Computed properties of RbCsIn2Se4 (P-6m2)

RbCsIn2Se4 was built from RbKSc2S4 (P-6m2) by replacing K by Cs, then replacing S by Se, then replacing Sc by In.

How was it computed?
We optimised the atoms and lattice with plane-wave r2SCAN in our DFT code, keeping the symmetry. We then ran the hybrid HSE06 (our DFT code) on the result. For comparison we relaxed it with PBEsol (VASP) and the machine-learned potential PET-OMAD-S.

Computing times, on virtual CPUs of a shared AMD EPYC server
Method | k-points | One run
r2SCAN (our DFT code) | 7×7×2 | 58 s on 1 CPU
PBEsol (VASP) | 7×7×2 | not given
r2SCAN+D3(BJ)+SOC (our DFT code) | 7×7×2 | 62 s on 2 CPUs
TM (VASP) | 7×7×2 | not given
HSE06 (our DFT code) | 4×4×1 | 40 s on 1 CPU
DD-PBE0 (our DFT code) | 4×4×1 | 44 s on 1 CPU
PET-OMAD-S | n/a | under 1 s on 1 CPU
One run is the wall time to compute the 8-atom cell from scratch, at fixed geometry with those k-points, plus any analysis of its bands, orbitals and charges, which differs between methods. One run of DD-PBE0 (our DFT code) leaves out the run for its permittivity.

Where are the atoms?
data_RbCsIn2Se4
_symmetry_space_group_name_H-M 'P-6m2'
_symmetry_Int_Tables_number 187
_cell_length_a 4.115
_cell_length_b 4.115
_cell_length_c 16.227
_cell_angle_alpha 90
_cell_angle_beta 90
_cell_angle_gamma 120
loop_
_atom_site_label
_atom_site_fract_x
_atom_site_fract_y
_atom_site_fract_z
Se1 0.6667 0.3333 0.3358
Se2 0 0 0.152
Cs1 0 0 0.5
In1 0.3333 0.6667 0.244
Rb1 0.6667 0.3333 0

Rb has 6 Se at 3.42 Å; In has 6 Se at 2.80 to 2.81 Å.

What does the calculation predict?
Property | r2SCAN | HSE06 | PBEsol | PET-OMAD-S
Band gap (eV) | 1.64 | 1.94 | 1.12 | n/a
Formation energy (eV/atom) | −1.028 | n/a | −0.827 | −0.830
Volume per atom (Å³) | 29.74 | n/a | 29.00 | 28.90
Mean static permittivity | 13.7 | n/a | n/a | n/a
Bulk modulus (GPa) | n/a | n/a | 38 | 38
Harmonic-mean electron mass (m_e) | 0.176 | n/a | 0.140 | n/a

In r2SCAN the gap is indirect; the valence edge is mainly Se p.

What is known of its stability?
At 0 K, r2SCAN finds no imaginary vibration at the zone centre.